Relaxed structures: Sc2Cr2CSi2

Films of Sc2Cr2CSi2 were cut with (010) or (100) faces. Each has the bulk's composition, and bare surfaces. Indices refer to the conventional cell of the ordered crystal (C2/m). The in-plane lattice was held at the bulk's, and all atoms relaxed.

The (010) surface of Sc2Cr2CSi2 (C2/m), 8.6 Å film, relaxed in PBEsol:
35
Lattice="8.5235 0.0001 0 -0.6843 6.6067 0 0 0 19.9061" pbc="T T F"
Si 3.069 0.188 6.323
Si 4.77 6.418 6.323
Cr 2.36 2.371 6.636
Cr 5.48 4.235 6.636
Sc 7.757 1.449 6.668
C 3.92 3.303 6.677
Sc 0.083 5.158 6.668
C 0 0 8.195
Cr 1.685 0.858 8.18
Sc 4.67 1.838 8.203
Si 0.842 3.167 8.237
Si 6.997 3.44 8.237
Sc 3.169 4.769 8.203
Cr 6.154 5.749 8.18
Si 3.079 0.179 9.953
Sc 7.787 1.408 9.953
Cr 2.29 2.459 9.953
C 3.92 3.303 9.953
Cr 5.549 4.148 9.953
Sc 0.053 5.199 9.953
Si 4.76 6.428 9.953
C 0 0 11.711
Cr 1.685 0.858 11.726
Sc 4.67 1.838 11.703
Si 0.842 3.167 11.669
Si 6.997 3.44 11.669
Sc 3.169 4.769 11.703
Cr 6.154 5.749 11.726
Sc 7.757 1.449 13.238
C 3.92 3.303 13.23
Sc 0.083 5.158 13.238
Cr 2.36 2.371 13.27
Cr 5.48 4.235 13.27
Si 3.069 0.188 13.583
Si 4.77 6.418 13.583
